Relaxed structures: NiGe

A uniaxial stress strained NiGe along [100]. Positive strain is tensile. The atoms and the rest of the lattice relaxed, so that the only stress is the imposed one.

NiGe (Pnma), +2.4% uniaxial strain along [100], relaxed in PBEsol (VASP):
{"group": "Pnma", "cell": {"a": 5.448, "b": 3.394, "c": 5.706}, "sites": [["Ge", "4c", 0.1894, 0.25, 0.4134], ["Ni", "4c", 0.0067, 0.25, 0.8123]]}

NiGe (Pnma), +2.4% uniaxial strain along [100], other dimensions held, relaxed in PBEsol (VASP):
{"group": "Pnma", "cell": {"a": 5.448, "b": 3.439, "c": 5.736}, "sites": [["Ge", "4c", 0.1903, 0.25, 0.4123], ["Ni", "4c", 0.006, 0.25, 0.8111]]}
